Relaxed structures: Y6RhTe2

In Y6RhTe2, one Te atom in 6 was replaced by S or Cl. All runs used one cell of 27 atoms, in which the atoms and the lattice relaxed.

Y6RhTe2 (P31m), relaxed in r2SCAN:
{"group": "P31m", "cell": {"a": 8.37, "c": 4.009}, "sites": [["Rh", "1a", 0, 0, 0], ["Te", "2b", "1/3", "2/3", 0.5002], ["Y", "3c", 0, 0.3983, 0.0001], ["Y", "3c", 0, 0.7593, 0.4998]]}

Y6RhTe2 (P31m), relaxed in PBEsol:
{"group": "P31m", "cell": {"a": 8.271, "c": 3.919}, "sites": [["Rh", "1a", 0, 0, 0.0001], ["Te", "2b", "1/3", "2/3", 0.4998], ["Y", "3c", 0, 0.2429, 0.5001], ["Y", "3c", 0, 0.5993, 0]]}

Y6RhTe2 (P31m), relaxed in HSE06:
{"group": "P31m", "cell": {"a": 8.375, "c": 3.998}, "sites": [["Rh", "1a", 0, 0, 0.9998], ["Te", "2b", "1/3", "2/3", 0.4998], ["Y", "3c", 0, 0.24, 0.5003], ["Y", "3c", 0, 0.6023, 0.9998]]}

S substituting for Te in Y6RhTe2 (P31m), 1 in 6, relaxed in r2SCAN:
{"group": "R3", "cell": {"a": 14.392, "c": 11.967}, "sites": [["Rh", "9b", 0.0037, 0.6625, 0.3333], ["S", "3a", 0, 0, 0.5001], ["Te", "3a", 0, 0, 0.1666], ["Te", "3a", 0, 0, 0.8341], ["Te", "9b", 0.0003, 0.3343, 0.1667], ["Y", "9b", 0.0784, 0.8291, 0.4958], ["Y", "9b", 0.079, 0.5852, 0.8338], ["Y", "9b", 0.0798, 0.5852, 0.5035], ["Y", "9b", 0.1935, 0.0633, 0.3371], ["Y", "9b", 0.1941, 0.0658, 0.6615], ["Y", "9b", 0.2005, 0.464, 0.668]]}

S substituting for Te in Y6RhTe2 (P31m), 1 in 6, relaxed in PBEsol:
{"group": "R3", "cell": {"a": 14.22, "c": 11.697}, "sites": [["Rh", "9b", 0.0014, 0.6708, 0.6666], ["S", "3a", 0, 0, 0.5001], ["Te", "3a", 0, 0, 0.166], ["Te", "3a", 0, 0, 0.8343], ["Te", "9b", 0.0006, 0.3336, 0.5001], ["Y", "9b", 0.0794, 0.8312, 0.4975], ["Y", "9b", 0.0797, 0.5845, 0.8332], ["Y", "9b", 0.0806, 0.5851, 0.5025], ["Y", "9b", 0.1929, 0.0624, 0.3373], ["Y", "9b", 0.1932, 0.0635, 0.6619], ["Y", "9b", 0.1997, 0.4653, 0.6673]]}

S substituting for Te in Y6RhTe2 (P31m), 1 in 6, relaxed in HSE06:
{"group": "R3", "cell": {"a": 14.396, "c": 11.965}, "sites": [["Rh", "9b", 0.0049, 0.6577, 0.3336], ["S", "3a", 0, 0, 0.5003], ["Te", "3a", 0, 0, 0.1664], ["Te", "3a", 0, 0, 0.8353], ["Te", "9b", 0.0008, 0.3321, 0.5002], ["Y", "9b", 0.0774, 0.8274, 0.4927], ["Y", "9b", 0.0786, 0.5856, 0.8342], ["Y", "9b", 0.0794, 0.5842, 0.5056], ["Y", "9b", 0.1927, 0.0621, 0.337], ["Y", "9b", 0.1931, 0.0663, 0.66], ["Y", "9b", 0.2009, 0.4627, 0.6693]]}

Cl substituting for Te in Y6RhTe2 (P31m), 1 in 6, relaxed in r2SCAN (doubtful: the cells may differ in a second way, such as a distortion that only some of them made, so their differences needn't come from the stated change):
27
Lattice="8.5019 -0.154 3.9794 -4.3838 7.3015 3.98 -4.1205 -7.1508 3.9841" pbc="T T T"
Y 1.117 -1.736 1.993
Y -2.048 0.109 2.013
Y 1.012 1.665 2.02
Y -1.552 -2.861 3.957
Rh -0.151 -0.257 3.997
Y 3.416 -0.057 4.006
Y -1.787 2.905 4.02
Te -0.082 4.817 5.926
Te 0.114 -4.834 5.996
Te 4.294 -2.475 6.044
Cl -4.448 -1.751 5.976
Y 1.088 -1.738 5.992
Y -2.077 0.057 5.983
Y 0.955 1.689 5.967
Te 4.2 2.333 5.989
Te -4.301 2.474 5.981
Y 2.608 -4.379 7.968
Y -1.55 -2.863 8.021
Rh -0.151 -0.239 7.975
Y 3.38 0.002 7.954
Y -5.109 0.149 7.99
Y -1.763 2.911 7.971
Y 2.494 4.322 7.975
Rh 3.999 6.936 7.977
Y 1.101 -1.73 9.98
Y -2.05 0.071 9.967
Y 0.961 1.708 9.976

Cl substituting for Te in Y6RhTe2 (P31m), 1 in 6, relaxed in PBEsol (doubtful: this method may have relaxed the cell to another structure than the given one):
27
Lattice="8.3086 -0.0104 3.8828 -4.1629 7.1498 3.882 -4.1457 -7.1408 3.8837" pbc="T T T"
Y 1.011 -1.738 1.952
Y -2.033 0.003 1.954
Y 1.022 1.712 1.957
Y -1.66 -2.879 3.882
Rh -0.044 0.008 3.898
Y 3.327 -0.007 3.901
Rh 8.284 0 3.898
Y -1.696 2.85 3.91
Te 0 -4.78 5.841
Cl -4.285 -2.057 5.834
Y 0.997 -1.741 5.836
Y -2.038 -0.009 5.836
Y 0.998 1.728 5.84
Te -4.168 2.38 5.838
Te 4.137 2.364 5.843
Te -0.016 4.757 5.802
Te 4.142 -2.392 5.872
Y 2.472 -4.294 7.774
Y -1.643 -2.876 7.801
Y -4.968 0.01 7.767
Rh -0.053 -0.03 7.781
Y 3.337 -0.004 7.792
Y -1.689 2.851 7.778
Y 2.475 4.266 7.782
Y 1.019 -1.748 9.729
Y -2.028 -0.011 9.727
Y 1.004 1.727 9.721

Cl substituting for Te in Y6RhTe2 (P31m), 1 in 6, relaxed in HSE06 (doubtful: the cells may differ in a second way, such as a distortion that only some of them made, so their differences needn't come from the stated change):
27
Lattice="8.5211 -0.1633 3.9697 -4.401 7.3303 3.9699 -4.122 -7.17 3.9736" pbc="T T T"
Y 1.121 -1.737 1.983
Y -2.045 0.118 2.011
Y 1.003 1.652 2.014
Y -1.543 -2.87 3.951
Rh -0.165 -0.308 3.982
Y 3.417 -0.044 3.994
Y -1.791 2.915 4.02
Y 0.948 1.684 5.949
Te -0.088 4.841 5.913
Te 0.124 -4.843 5.981
Te 4.306 -2.479 6.027
Cl -4.432 -1.688 5.961
Y 1.092 -1.735 5.979
Y -2.067 0.068 5.966
Te 4.208 2.342 5.973
Te -4.308 2.491 5.966
Y 2.62 -4.397 7.934
Y 3.382 0.021 7.934
Y -1.543 -2.866 7.997
Rh -0.165 -0.295 7.961
Y -5.122 0.181 7.971
Y -1.762 2.922 7.954
Y 2.501 4.335 7.953
Rh 3.971 6.891 7.957
Y -2.045 0.079 9.941
Y 1.111 -1.728 9.959
Y 0.951 1.703 9.952
